Relaxed structures: Ba3SrTaNbO9

Biaxial strain was applied to Ba3SrTaNbO9 in the (0001) plane. Positive strain is tensile. The atoms and the rest of the lattice relaxed, so that the only stress is the imposed one.

Ba3SrTaNbO9 (P3m1), relaxed in HSE06 (VASP):
{"group": "P3m1", "cell": {"a": 5.938, "c": 7.673}, "sites": [["Ba", "1a", 0, 0, 0.0022], ["Ba", "1b", "1/3", "2/3", 0.2922], ["Ba", "1c", "2/3", "1/3", 0.705], ["Nb", "1b", "1/3", "2/3", 0.8312], ["O", "3d", 0.1773, 0.3547, 0.7051], ["O", "3d", 0.3537, 0.1769, 0.2966], ["O", "3d", 0.5008, 0.0017, 0.0001], ["Sr", "1a", 0, 0, 0.499], ["Ta", "1c", "2/3", "1/3", 0.165]]}

Ba3SrTaNbO9 (P3m1), +1% biaxial strain in the (0001) plane, relaxed in HSE06 (VASP):
{"group": "P3m1", "cell": {"a": 5.997, "c": 7.579}, "sites": [["Ba", "1a", 0, 0, 0.0024], ["Ba", "1b", "1/3", "2/3", 0.2964], ["Ba", "1c", "2/3", "1/3", 0.6997], ["Nb", "1b", "1/3", "2/3", 0.8304], ["O", "3d", 0.1787, 0.3574, 0.7028], ["O", "3d", 0.3565, 0.1783, 0.2992], ["O", "3d", 0.501, 0.0019, 0.0002], ["Sr", "1a", 0, 0, 0.499], ["Ta", "1c", "2/3", "1/3", 0.1655]]}

Ba3SrTaNbO9 (P3m1), +1% biaxial strain in the (0001) plane, relaxed in PBEsol (VASP):
{"group": "P3m1", "cell": {"a": 5.965, "c": 7.573}, "sites": [["Ba", "1a", 0, 0, 0.0018], ["Ba", "1b", "1/3", "2/3", 0.2955], ["Ba", "1c", "2/3", "1/3", 0.7007], ["Nb", "1b", "1/3", "2/3", 0.8314], ["O", "3d", 0.1767, 0.3535, 0.7032], ["O", "3d", 0.3533, 0.1767, 0.2988], ["O", "3d", 0.5008, 0.0016, 0.0002], ["Sr", "1a", 0, 0, 0.499], ["Ta", "1c", "2/3", "1/3", 0.165]]}

Ba3SrTaNbO9 (P3m1), +1% biaxial strain in the (0001) plane, relaxed in r2SCAN (VASP):
{"group": "P3m1", "cell": {"a": 6.024, "c": 7.522}, "sites": [["Ba", "1a", 0, 0, 0.0018], ["Ba", "1b", "1/3", "2/3", 0.3067], ["Ba", "1c", "2/3", "1/3", 0.6881], ["Nb", "1b", "1/3", "2/3", 0.832], ["O", "3d", 0.179, 0.358, 0.6999], ["O", "3d", 0.3581, 0.1791, 0.3023], ["O", "3d", 0.501, 0.0019, 0.0005], ["Sr", "1a", 0, 0, 0.4989], ["Ta", "1c", "2/3", "1/3", 0.1644]]}

Ba3SrTaNbO9 (P3m1), +2% biaxial strain in the (0001) plane, relaxed in HSE06 (VASP):
{"group": "P3m1", "cell": {"a": 6.057, "c": 7.484}, "sites": [["Ba", "1a", 0, 0, 0.0025], ["Ba", "1b", "1/3", "2/3", 0.3013], ["Ba", "1c", "2/3", "1/3", 0.6934], ["Nb", "1b", "1/3", "2/3", 0.8298], ["O", "3d", 0.1801, 0.3603, 0.7003], ["O", "3d", 0.3595, 0.1798, 0.3021], ["O", "3d", 0.5011, 0.0022, 0.0004], ["Sr", "1a", 0, 0, 0.499], ["Ta", "1c", "2/3", "1/3", 0.1658]]}

Ba3SrTaNbO9 (P3m1), +2% biaxial strain in the (0001) plane, relaxed in PBEsol (VASP):
{"group": "P3m1", "cell": {"a": 6.024, "c": 7.462}, "sites": [["Ba", "1a", 0, 0, 0.0018], ["Ba", "1b", "1/3", "2/3", 0.3022], ["Ba", "1c", "2/3", "1/3", 0.6922], ["Nb", "1b", "1/3", "2/3", 0.8311], ["O", "3d", 0.1783, 0.3567, 0.7002], ["O", "3d", 0.3568, 0.1784, 0.3023], ["O", "3d", 0.5008, 0.0017, 0.0004], ["Sr", "1a", 0, 0, 0.499], ["Ta", "1c", "2/3", "1/3", 0.1649]]}

Ba3SrTaNbO9 (P3m1), +2% biaxial strain in the (0001) plane, relaxed in r2SCAN (VASP):
{"group": "P3m1", "cell": {"a": 6.083, "c": 7.432}, "sites": [["Ba", "1a", 0, 0, 0.0018], ["Ba", "1b", "1/3", "2/3", 0.3112], ["Ba", "1c", "2/3", "1/3", 0.6816], ["Nb", "1b", "1/3", "2/3", 0.8315], ["O", "3d", 0.1804, 0.3608, 0.6975], ["O", "3d", 0.3613, 0.1806, 0.3053], ["O", "3d", 0.501, 0.0021, 0.0008], ["Sr", "1a", 0, 0, 0.4989], ["Ta", "1c", "2/3", "1/3", 0.1644]]}

Ba3SrTaNbO9 (P3m1), +3% biaxial strain in the (0001) plane, relaxed in HSE06 (VASP):
{"group": "P3m1", "cell": {"a": 6.116, "c": 7.39}, "sites": [["Ba", "1a", 0, 0, 0.0026], ["Ba", "1b", "1/3", "2/3", 0.3063], ["Ba", "1c", "2/3", "1/3", 0.686], ["Nb", "1b", "1/3", "2/3", 0.8292], ["O", "3d", 0.1816, 0.3631, 0.6977], ["O", "3d", 0.3627, 0.1813, 0.3053], ["O", "3d", 0.5012, 0.0024, 0.0007], ["Sr", "1a", 0, 0, 0.499], ["Ta", "1c", "2/3", "1/3", 0.1658]]}

Ba3SrTaNbO9 (P3m1), +3% biaxial strain in the (0001) plane, relaxed in PBEsol (VASP):
{"group": "P3m1", "cell": {"a": 6.083, "c": 7.354}, "sites": [["Ba", "1a", 0, 0, 0.0017], ["Ba", "1b", "1/3", "2/3", 0.3092], ["Ba", "1c", "2/3", "1/3", 0.6819], ["Nb", "1b", "1/3", "2/3", 0.831], ["O", "3d", 0.18, 0.3599, 0.6972], ["O", "3d", 0.3607, 0.1803, 0.3063], ["O", "3d", 0.5008, 0.0017, 0.0008], ["Sr", "1a", 0, 0, 0.4989], ["Ta", "1c", "2/3", "1/3", 0.1644]]}

Ba3SrTaNbO9 (P3m1), +3% biaxial strain in the (0001) plane, relaxed in r2SCAN (VASP):
{"group": "P3m1", "cell": {"a": 6.143, "c": 7.353}, "sites": [["Ba", "1a", 0, 0, 0.0019], ["Ba", "1b", "1/3", "2/3", 0.3148], ["Ba", "1c", "2/3", "1/3", 0.6766], ["Nb", "1b", "1/3", "2/3", 0.8309], ["O", "3d", 0.1818, 0.3635, 0.6953], ["O", "3d", 0.3641, 0.182, 0.3078], ["O", "3d", 0.5012, 0.0024, 0.001], ["Sr", "1a", 0, 0, 0.4988], ["Ta", "1c", "2/3", "1/3", 0.1645]]}

Ba3SrTaNbO9 (P3m1), +3% biaxial strain in the (0001) plane, other dimensions held, relaxed in HSE06 (VASP):
{"group": "P3m1", "cell": {"a": 6.116, "c": 7.673}, "sites": [["Ba", "1a", 0, 0, 0.0033], ["Ba", "1b", "1/3", "2/3", 0.2831], ["Ba", "1c", "2/3", "1/3", 0.7142], ["Nb", "1b", "1/3", "2/3", 0.8268], ["O", "3d", 0.1801, 0.3601, 0.7048], ["O", "3d", 0.3586, 0.1793, 0.2968], ["O", "3d", 0.5016, 0.0032, 0.0003], ["Sr", "1a", 0, 0, 0.4983], ["Ta", "1c", "2/3", "1/3", 0.1685]]}

Ba3SrTaNbO9 (P3m1), +3% biaxial strain in the (0001) plane, other dimensions held, relaxed in PBEsol (VASP):
{"group": "P3m1", "cell": {"a": 6.083, "c": 7.677}, "sites": [["Ba", "1a", 0, 0, 0.0026], ["Ba", "1b", "1/3", "2/3", 0.2815], ["Ba", "1c", "2/3", "1/3", 0.7157], ["Nb", "1b", "1/3", "2/3", 0.828], ["O", "3d", 0.1779, 0.3559, 0.7055], ["O", "3d", 0.3551, 0.1776, 0.2961], ["O", "3d", 0.5014, 0.0028, 0.0002], ["Sr", "1a", 0, 0, 0.4985], ["Ta", "1c", "2/3", "1/3", 0.168]]}

Ba3SrTaNbO9 (P3m1), +3% biaxial strain in the (0001) plane, other dimensions held, relaxed in r2SCAN (VASP):
{"group": "P3m1", "cell": {"a": 6.143, "c": 7.618}, "sites": [["Ba", "1a", 0, 0, 0.0026], ["Ba", "1b", "1/3", "2/3", 0.2932], ["Ba", "1c", "2/3", "1/3", 0.7031], ["Nb", "1b", "1/3", "2/3", 0.8284], ["O", "3d", 0.1801, 0.3603, 0.702], ["O", "3d", 0.3598, 0.1799, 0.2998], ["O", "3d", 0.5016, 0.0032, 0.0005], ["Sr", "1a", 0, 0, 0.4984], ["Ta", "1c", "2/3", "1/3", 0.1676]]}
